Relaxed structures: HfTi3Se5O3

Hydrostatic pressure was applied to HfTi3Se5O3. The atoms and the lattice relaxed at each pressure.

HfTi3Se5O3 (Pmm2), at 3 GPa, relaxed in PBEsol:
{"group": "Pmm2", "cell": {"a": 3.242, "b": 8.719, "c": 7.67}, "sites": [["Hf", "1d", 0.5, 0.5, 0.0398], ["O", "1a", 0, 0, 0.385], ["O", "1a", 0, 0, 0.6981], ["O", "1b", 0, 0.5, 0.1947], ["Se", "1b", 0, 0.5, 0.7811], ["Se", "2h", 0.5, 0.1941, 0.0306], ["Se", "2h", 0.5, 0.2892, 0.4759], ["Ti", "1a", 0, 0, 0.9301], ["Ti", "1b", 0, 0.5, 0.4529], ["Ti", "1c", 0.5, 0, 0.5052]]}

HfTi3Se5O3 (Pmm2), at 6 GPa, relaxed in PBEsol:
{"group": "Pmm2", "cell": {"a": 3.221, "b": 8.652, "c": 7.557}, "sites": [["Hf", "1d", 0.5, 0.5, 0.0435], ["O", "1a", 0, 0, 0.3753], ["O", "1a", 0, 0, 0.6937], ["O", "1b", 0, 0.5, 0.1988], ["Se", "1b", 0, 0.5, 0.7835], ["Se", "2h", 0.5, 0.1948, 0.0304], ["Se", "2h", 0.5, 0.2884, 0.4794], ["Ti", "1a", 0, 0, 0.929], ["Ti", "1b", 0, 0.5, 0.4574], ["Ti", "1c", 0.5, 0, 0.4991]]}

HfTi3Se5O3 (Pmm2), at 9 GPa, relaxed in PBEsol:
{"group": "Pmm2", "cell": {"a": 3.21, "b": 8.588, "c": 7.44}, "sites": [["Hf", "1d", 0.5, 0.5, 0.0516], ["O", "1a", 0, 0, 0.362], ["O", "1a", 0, 0, 0.6862], ["O", "1b", 0, 0.5, 0.2063], ["Se", "1b", 0, 0.5, 0.7901], ["Se", "2h", 0.5, 0.1957, 0.0263], ["Se", "2h", 0.5, 0.2878, 0.486], ["Ti", "1a", 0, 0, 0.925], ["Ti", "1b", 0, 0.5, 0.4656], ["Ti", "1c", 0.5, 0, 0.4887]]}
